Relaxed structures: NiPdSi2

Hydrostatic pressure was applied to NiPdSi2. The atoms and the lattice relaxed at each pressure.

NiPdSi2 (P21), at 4 GPa, relaxed in PBEsol:
{"group": "P2_1", "cell": {"a": 4.453, "b": 4.828, "c": 4.601, "beta": 92.46}, "sites": [["Ni", "2a", 0.3752, 0.3396, 0.6824], ["Pd", "2a", 0.1119, 0.1436, 0.1698], ["Si", "2a", 0.1298, 0.6535, 0.3463], ["Si", "2a", 0.4044, 0.8633, 0.8139]]}

NiPdSi2 (P21), at 8 GPa, relaxed in PBEsol:
{"group": "P2_1", "cell": {"a": 4.431, "b": 4.802, "c": 4.561, "beta": 92.51}, "sites": [["Ni", "2a", 0.3755, 0.3402, 0.6828], ["Pd", "2a", 0.1117, 0.1434, 0.17], ["Si", "2a", 0.1303, 0.653, 0.3455], ["Si", "2a", 0.404, 0.8634, 0.8134]]}

NiPdSi2 (P21), at 12 GPa, relaxed in PBEsol:
{"group": "P2_1", "cell": {"a": 4.408, "b": 4.777, "c": 4.528, "beta": 92.53}, "sites": [["Ni", "2a", 0.3758, 0.3409, 0.6832], ["Pd", "2a", 0.1117, 0.1432, 0.1703], ["Si", "2a", 0.1305, 0.6523, 0.3448], ["Si", "2a", 0.4036, 0.8635, 0.8127]]}
